Relaxed structures: ThCoSb

In ThCoSb, one Co atom in 8 was replaced by Ni, Rh or Pt. All runs used one cell of 24 atoms, in which the atoms and the lattice relaxed.

ThCoSb (F-43m), relaxed in PBEsol+U (VASP):
{"group": "F-43m", "cell": {"a": 6.406}, "sites": [["Co", "4c", 0.25, 0.25, 0.25], ["Sb", "4b", 0, 0, 0.5], ["Th", "4a", 0, 0, 0]]}

ThCoSb (F-43m), relaxed in r2SCAN+rVV10 (our DFT code):
{"group": "F-43m", "cell": {"a": 6.48}, "sites": [["Co", "4c", 0.25, 0.25, 0.25], ["Sb", "4b", 0, 0, 0.5], ["Th", "4a", 0, 0, 0]]}

Ni substituting for Co in ThCoSb (F-43m), 1 in 8, relaxed in r2SCAN (our DFT code):
{"group": "F-43m", "cell": {"a": 13.01}, "sites": [["Co", "4b", 0, 0, 0.5], ["Co", "24g", 0.0017, 0.25, 0.25], ["Ni", "4a", 0, 0, 0], ["Sb", "16e", 0.1249, 0.1249, 0.3751], ["Sb", "16e", 0.1261, 0.1261, 0.8739], ["Th", "16e", 0.1244, 0.1244, 0.6244], ["Th", "16e", 0.1258, 0.1258, 0.1258]]}

Ni substituting for Co in ThCoSb (F-43m), 1 in 8, relaxed in PBEsol (our DFT code):
{"group": "F-43m", "cell": {"a": 12.885}, "sites": [["Co", "4b", 0, 0, 0.5], ["Co", "24g", 0.0013, 0.25, 0.25], ["Ni", "4a", 0, 0, 0], ["Sb", "16e", 0.125, 0.125, 0.375], ["Sb", "16e", 0.1262, 0.1262, 0.8738], ["Th", "16e", 0.1244, 0.1244, 0.6244], ["Th", "16e", 0.1256, 0.1256, 0.1256]]}

Ni substituting for Co in ThCoSb (F-43m), 1 in 8, relaxed in PBEsol+U (VASP):
{"group": "F-43m", "cell": {"a": 12.816}, "sites": [["Co", "4b", 0, 0, 0.5], ["Co", "24g", 0.0019, 0.25, 0.25], ["Ni", "4a", 0, 0, 0], ["Sb", "16e", 0.1247, 0.1247, 0.3753], ["Sb", "16e", 0.1257, 0.1257, 0.8743], ["Th", "16e", 0.1247, 0.1247, 0.6247], ["Th", "16e", 0.1261, 0.1261, 0.1261]]}

Ni substituting for Co in ThCoSb (F-43m), 1 in 8, relaxed in r2SCAN+rVV10 (our DFT code):
{"group": "F-43m", "cell": {"a": 12.969}, "sites": [["Co", "4b", 0, 0, 0.5], ["Co", "24g", 0.0015, 0.25, 0.25], ["Ni", "4a", 0, 0, 0], ["Sb", "16e", 0.125, 0.125, 0.375], ["Sb", "16e", 0.1262, 0.1262, 0.8738], ["Th", "16e", 0.1244, 0.1244, 0.6244], ["Th", "16e", 0.1257, 0.1257, 0.1257]]}

Rh substituting for Co in ThCoSb (F-43m), 1 in 8, relaxed in r2SCAN (our DFT code):
{"group": "F-43m", "cell": {"a": 13.056}, "sites": [["Co", "4b", 0, 0, 0.5], ["Co", "24g", 0.0008, 0.25, 0.25], ["Rh", "4a", 0, 0, 0], ["Sb", "16e", 0.1241, 0.1241, 0.3759], ["Sb", "16e", 0.1264, 0.1264, 0.8736], ["Th", "16e", 0.1252, 0.1252, 0.6252], ["Th", "16e", 0.1273, 0.1273, 0.1273]]}

Rh substituting for Co in ThCoSb (F-43m), 1 in 8, relaxed in PBEsol (our DFT code):
{"group": "F-43m", "cell": {"a": 12.933}, "sites": [["Co", "4b", 0, 0, 0.5], ["Co", "24g", 0.0006, 0.25, 0.25], ["Rh", "4a", 0, 0, 0], ["Sb", "16e", 0.124, 0.124, 0.376], ["Sb", "16e", 0.1263, 0.1263, 0.8737], ["Th", "16e", 0.1252, 0.1252, 0.6252], ["Th", "16e", 0.1274, 0.1274, 0.1274]]}

Rh substituting for Co in ThCoSb (F-43m), 1 in 8, relaxed in PBEsol+U (VASP):
{"group": "F-43m", "cell": {"a": 12.874}, "sites": [["Co", "4b", 0, 0, 0.5], ["Co", "24g", 0.0007, 0.25, 0.25], ["Rh", "4a", 0, 0, 0], ["Sb", "16e", 0.1231, 0.1231, 0.3769], ["Sb", "16e", 0.1256, 0.1256, 0.8744], ["Th", "16e", 0.1258, 0.1258, 0.6258], ["Th", "16e", 0.1287, 0.1287, 0.1287]]}

Rh substituting for Co in ThCoSb (F-43m), 1 in 8, relaxed in r2SCAN+rVV10 (our DFT code):
{"group": "F-43m", "cell": {"a": 13.015}, "sites": [["Co", "4b", 0, 0, 0.5], ["Co", "24g", 0.0008, 0.25, 0.25], ["Rh", "4a", 0, 0, 0], ["Sb", "16e", 0.124, 0.124, 0.376], ["Sb", "16e", 0.1263, 0.1263, 0.8737], ["Th", "16e", 0.1252, 0.1252, 0.6252], ["Th", "16e", 0.1274, 0.1274, 0.1274]]}

Pt substituting for Co in ThCoSb (F-43m), 1 in 8, relaxed in r2SCAN (our DFT code):
{"group": "F-43m", "cell": {"a": 13.079}, "sites": [["Co", "4b", 0, 0, 0.5], ["Co", "24g", 0.0012, 0.25, 0.25], ["Pt", "4a", 0, 0, 0], ["Sb", "16e", 0.124, 0.124, 0.376], ["Sb", "16e", 0.1283, 0.1283, 0.8717], ["Th", "16e", 0.1245, 0.1245, 0.6245], ["Th", "16e", 0.1285, 0.1285, 0.1285]]}

Pt substituting for Co in ThCoSb (F-43m), 1 in 8, relaxed in PBEsol (our DFT code):
{"group": "F-43m", "cell": {"a": 12.955}, "sites": [["Co", "4b", 0, 0, 0.5], ["Co", "24g", 0.0008, 0.25, 0.25], ["Pt", "4a", 0, 0, 0], ["Sb", "16e", 0.1239, 0.1239, 0.3761], ["Sb", "16e", 0.1282, 0.1282, 0.8718], ["Th", "16e", 0.1246, 0.1246, 0.6246], ["Th", "16e", 0.1286, 0.1286, 0.1286]]}

Pt substituting for Co in ThCoSb (F-43m), 1 in 8, relaxed in PBEsol+U (VASP):
{"group": "F-43m", "cell": {"a": 12.896}, "sites": [["Co", "4b", 0, 0, 0.5], ["Co", "24g", 0.0008, 0.25, 0.25], ["Pt", "4a", 0, 0, 0], ["Sb", "16e", 0.1231, 0.1231, 0.3769], ["Sb", "16e", 0.1274, 0.1274, 0.8726], ["Th", "16e", 0.1251, 0.1251, 0.6251], ["Th", "16e", 0.1298, 0.1298, 0.1298]]}

Pt substituting for Co in ThCoSb (F-43m), 1 in 8, relaxed in r2SCAN+rVV10 (our DFT code):
{"group": "F-43m", "cell": {"a": 13.037}, "sites": [["Co", "4b", 0, 0, 0.5], ["Co", "24g", 0.001, 0.25, 0.25], ["Pt", "4a", 0, 0, 0], ["Sb", "16e", 0.124, 0.124, 0.376], ["Sb", "16e", 0.1282, 0.1282, 0.8718], ["Th", "16e", 0.1245, 0.1245, 0.6245], ["Th", "16e", 0.1285, 0.1285, 0.1285]]}
